Relaxed structures: SnSb2O6

In SnSb2O6, a fraction x of the Sb atoms was replaced by Ta. Every composition used one cell of 18 atoms with 4 of these sites, and the atoms and the lattice relaxed.

Sn2TaSb3O12 (P1), relaxed in PBEsol:
18
Lattice="8.6053 -2.4053 -0.0077 8.6166 2.4448 -0.0126 -0.09 -0.0057 5.5372" pbc="T T T"
O 6.249 0.305 0.307
O 9.851 2.075 0.474
O 13.439 0.38 0.815
Sb 11.54 1.271 0.847
Sn 8.521 -1.266 1.326
Sb 5.642 1.201 1.923
O 3.757 0.334 1.984
O 7.352 2.025 2.255
O 10.99 0.281 2.426
O 6.232 -0.285 3.083
O 9.804 -2.035 3.278
Ta 11.379 -1.158 3.622
O 13.411 -0.308 3.567
Sn 8.458 1.269 4.107
Sb 5.578 -1.195 4.665
O 3.705 -0.326 4.726
O 7.291 -2.013 5.041
O 10.987 -0.251 5.207

Sn2TaSb3O12 (P1), relaxed in HSE06:
18
Lattice="8.6303 -2.3966 -0.0131 8.6413 2.435 -0.0192 -0.0941 -0.0072 5.533" pbc="T T T"
O 6.213 0.278 0.34
O 9.913 2.067 0.495
O 13.476 0.359 0.796
Sb 11.592 1.264 0.831
Sn 8.546 -1.291 1.287
Sb 5.643 1.197 1.928
O 3.777 0.322 1.973
O 7.347 2.02 2.232
O 11.071 0.272 2.395
O 6.193 -0.256 3.114
O 9.844 -2.02 3.295
O 13.461 -0.289 3.547
Ta 11.416 -1.153 3.605
Sn 8.467 1.286 4.069
Sb 5.581 -1.192 4.671
O 3.723 -0.335 4.731
O 7.283 -2.012 5.018
O 11.049 -0.236 5.179

SnTaSbO6 (C2), relaxed in PBEsol:
{"group": "C2", "cell": {"a": 17.224, "b": 4.846, "c": 5.546, "beta": 91.35}, "sites": [["O", "4c", 0.0716, 0.0815, 0.3387], ["O", "4c", 0.0725, 0.9225, 0.8402], ["O", "4c", 0.1411, 0.4508, 0.686], ["O", "4c", 0.1413, 0.5529, 0.1874], ["O", "4c", 0.2183, 0.0659, 0.1039], ["O", "4c", 0.2197, 0.9323, 0.6054], ["Sb", "4c", 0.1722, 0.2433, 0.403], ["Sn", "2a", 0, 0.2409, 0], ["Sn", "2b", 0, 0.7699, 0.5], ["Ta", "4c", 0.1666, 0.7454, 0.9089]]}

SnTaSbO6 (C2), relaxed in HSE06:
{"group": "C2", "cell": {"a": 17.274, "b": 4.839, "c": 5.547, "beta": 91.48}, "sites": [["O", "4c", 0.0731, 0.9211, 0.8434], ["O", "4c", 0.0732, 0.0819, 0.3422], ["O", "4c", 0.1432, 0.549, 0.1835], ["O", "4c", 0.1434, 0.4529, 0.6813], ["O", "4c", 0.2179, 0.0659, 0.1062], ["O", "4c", 0.2201, 0.9357, 0.6043], ["Sb", "4c", 0.173, 0.2437, 0.4017], ["Sn", "2a", 0, 0.2349, 0], ["Sn", "2b", 0, 0.7765, 0.5], ["Ta", "4c", 0.1669, 0.7441, 0.9074]]}

Sn2Ta3SbO12 (P1), relaxed in PBEsol:
18
Lattice="8.6246 -2.4174 -0.0282 8.6286 2.4313 -0.0266 -0.1013 0.0018 5.5422" pbc="T T T"
O 6.124 0.197 0.371
O 9.848 2.031 0.466
O 13.433 0.323 0.77
Sb 11.607 1.259 0.813
Sn 8.681 -1.28 1.406
Ta 5.691 1.246 1.869
O 3.731 0.306 1.96
O 7.314 2.067 2.207
O 10.988 0.228 2.351
O 6.1 -0.188 3.146
O 9.807 -2.018 3.25
O 13.396 -0.287 3.532
Ta 11.467 -1.182 3.592
Sn 8.628 1.273 4.199
Ta 5.646 -1.248 4.616
O 3.674 -0.302 4.712
O 15.898 0.367 4.968
O 10.964 -0.219 5.13

Sn2Ta3SbO12 (P1), relaxed in HSE06:
18
Lattice="8.6577 -2.4165 -0.0278 8.6623 2.4324 -0.0253 -0.1011 0.0027 5.5534" pbc="T T T"
O 6.125 0.196 0.374
O 9.909 2.032 0.491
O 13.474 0.321 0.764
Sb 11.665 1.256 0.811
Sn 8.723 -1.307 1.447
Ta 5.709 1.239 1.875
O 3.733 0.284 1.963
O 7.323 2.06 2.173
O 11.064 0.213 2.328
O 6.099 -0.189 3.154
O 9.851 -2.009 3.278
O 13.447 -0.283 3.531
Ta 11.518 -1.171 3.596
Sn 8.677 1.304 4.261
Ta 5.663 -1.24 4.629
O 3.674 -0.293 4.738
O 7.28 -2.054 4.972
O 11.033 -0.192 5.118
